Relaxed structures: BaSe

In BaSe, a fraction x of the Se atoms was replaced by Te. Every composition used one cell of 8 atoms with 4 of these sites, and the atoms and the lattice relaxed.

Ba2TeSe (P4/mmm), relaxed in PBEsol (VASP):
{"group": "P4/mmm", "cell": {"a": 4.781, "c": 6.765}, "sites": [["Ba", "1a", 0, 0, 0], ["Ba", "1d", 0.5, 0.5, 0.5], ["Se", "1c", 0.5, 0.5, 0], ["Te", "1b", 0, 0, 0.5]]}

Ba2TeSe (P4/mmm), relaxed in LDA (Quantum ESPRESSO):
{"group": "P4/mmm", "cell": {"a": 4.736, "c": 6.701}, "sites": [["Ba", "1a", 0, 0, 0], ["Ba", "1d", 0.5, 0.5, 0.5], ["Se", "1c", 0.5, 0.5, 0], ["Te", "1b", 0, 0, 0.5]]}

Ba4Te3Se (Pm-3m), relaxed in PBEsol (VASP):
{"group": "Pm-3m", "cell": {"a": 6.856}, "sites": [["Ba", "1b", 0.5, 0.5, 0.5], ["Ba", "3d", 0, 0, 0.5], ["Se", "1a", 0, 0, 0], ["Te", "3c", 0, 0.5, 0.5]]}
